Relaxed structures: CuGaO2

Biaxial strain was applied to CuGaO2 in the (001) plane. Positive strain is tensile. Indices refer to the conventional cell of the ordered crystal (Cmc21). The atoms and the rest of the lattice relaxed, so that the only stress is the imposed one.

CuGaO2 (Cmc21), -1.5% biaxial strain in the (001) plane, relaxed in rev-vdW-DF2 (VASP):
{"group": "Cmc2_1", "cell": {"a": 3.177, "b": 5.503, "c": 11.001}, "sites": [["Cu", "4a", 0, 0.0271, 0.4575], ["Ga", "4a", 0, 0.3156, 0.2017], ["O", "4a", 0, 0.0179, 0.7634], ["O", "4a", 0, 0.3138, 0.0359]]}

CuGaO2 (Cmc21), -0.75% biaxial strain in the (001) plane, relaxed in rev-vdW-DF2 (VASP):
{"group": "Cmc2_1", "cell": {"a": 3.201, "b": 5.545, "c": 10.873}, "sites": [["Cu", "4a", 0, 0.0377, 0.4585], ["Ga", "4a", 0, 0.307, 0.2028], ["O", "4a", 0, 0.0266, 0.7626], ["O", "4a", 0, 0.3044, 0.0346]]}

CuGaO2 (Cmc21), +0.75% biaxial strain in the (001) plane, relaxed in rev-vdW-DF2 (VASP):
{"group": "Cmc2_1", "cell": {"a": 3.249, "b": 5.629, "c": 10.626}, "sites": [["Cu", "4a", 0, 0.0502, 0.4602], ["Ga", "4a", 0, 0.2964, 0.2051], ["O", "4a", 0, 0.0374, 0.761], ["O", "4a", 0, 0.2926, 0.0321]]}

CuGaO2 (Cmc21), +1.5% biaxial strain in the (001) plane, relaxed in rev-vdW-DF2 (VASP):
{"group": "Cmc2_1", "cell": {"a": 3.273, "b": 5.671, "c": 10.501}, "sites": [["Cu", "4a", 0, 0.0552, 0.4607], ["Ga", "4a", 0, 0.2919, 0.2064], ["O", "4a", 0, 0.042, 0.7603], ["O", "4a", 0, 0.2881, 0.031]]}

CuGaO2 (Cmc21), +1.5% biaxial strain in the (001) plane, other dimensions held, relaxed in rev-vdW-DF2 (VASP):
{"group": "Cmc2_1", "cell": {"a": 3.273, "b": 5.671, "c": 10.764}, "sites": [["Cu", "4a", 0, 0.0353, 0.4642], ["Ga", "4a", 0, 0.3076, 0.2036], ["O", "4a", 0, 0.0259, 0.7588], ["O", "4a", 0, 0.3047, 0.0318]]}
